Relaxed structures: ScHfCo2

One point defect at a time was put into ScHfCo2: Hf-on-Co antisite; Hf vacancy. The perfect cell has 32 atoms. Its lattice was held, and the atoms relaxed.

A neutral Hf-on-Co antisite in ScHfCo2 (P4/mmm), 32-atom cell, spin-polarized, relaxed in r2SCAN:
{"group": "I4mm", "cell": {"a": 8.919, "c": 12.634}, "sites": [["Co", "2a", 0, 0, 0.369], ["Co", "2a", 0, 0, 0.6319], ["Co", "2a", 0, 0, 0.8808], ["Co", "4b", 0, 0.5, 0.1324], ["Co", "4b", 0, 0.5, 0.3693], ["Co", "8c", 0.2455, 0.2455, 0.1307], ["Co", "8c", 0.2499, 0.2499, 0.3715], ["Hf", "2a", 0, 0, 0.1024], ["Hf", "8d", 0, 0.2477, 0.7499], ["Hf", "8d", 0, 0.2537, 0.2537], ["Sc", "8d", 0, 0.2448, 0.5024], ["Sc", "8d", 0, 0.271, 0.995]]}

A neutral Hf-on-Co antisite in ScHfCo2 (P4/mmm), 32-atom cell, spin-polarized, relaxed in PBEsol:
{"group": "I4mm", "cell": {"a": 8.787, "c": 12.444}, "sites": [["Co", "2a", 0, 0, 0.3696], ["Co", "2a", 0, 0, 0.6302], ["Co", "2a", 0, 0, 0.8785], ["Co", "4b", 0, 0.5, 0.1323], ["Co", "4b", 0, 0.5, 0.3687], ["Co", "8c", 0.2488, 0.2488, 0.1304], ["Co", "8c", 0.2499, 0.2499, 0.8711], ["Hf", "2a", 0, 0, 0.1079], ["Hf", "8d", 0, 0.2478, 0.75], ["Hf", "8d", 0, 0.2557, 0.2543], ["Sc", "8d", 0, 0.2458, 0.5021], ["Sc", "8d", 0, 0.2699, 0.9952]]}

A neutral Hf vacancy in ScHfCo2 (P4/mmm), 32-atom cell, spin-polarized, relaxed in r2SCAN:
{"group": "I4/mmm", "cell": {"a": 8.919, "c": 12.634}, "sites": [["Co", "16n", 0, 0.2485, 0.3804], ["Co", "16n", 0, 0.2584, 0.1243], ["Hf", "2b", 0, 0, 0.5], ["Hf", "4c", 0, 0.5, 0], ["Hf", "8h", 0.2404, 0.2404, 0], ["Sc", "4d", 0, 0.5, 0.25], ["Sc", "4e", 0, 0, 0.2378], ["Sc", "8f", 0.25, 0.25, 0.25]]}

A neutral Hf vacancy in ScHfCo2 (P4/mmm), 32-atom cell, spin-polarized, relaxed in PBEsol:
{"group": "I4/mmm", "cell": {"a": 8.787, "c": 12.444}, "sites": [["Co", "16n", 0, 0.2482, 0.3805], ["Co", "16n", 0, 0.2593, 0.125], ["Hf", "2b", 0, 0, 0.5], ["Hf", "4c", 0, 0.5, 0], ["Hf", "8h", 0.2388, 0.2388, 0], ["Sc", "4d", 0, 0.5, 0.25], ["Sc", "4e", 0, 0, 0.2359], ["Sc", "8f", 0.25, 0.25, 0.25]]}
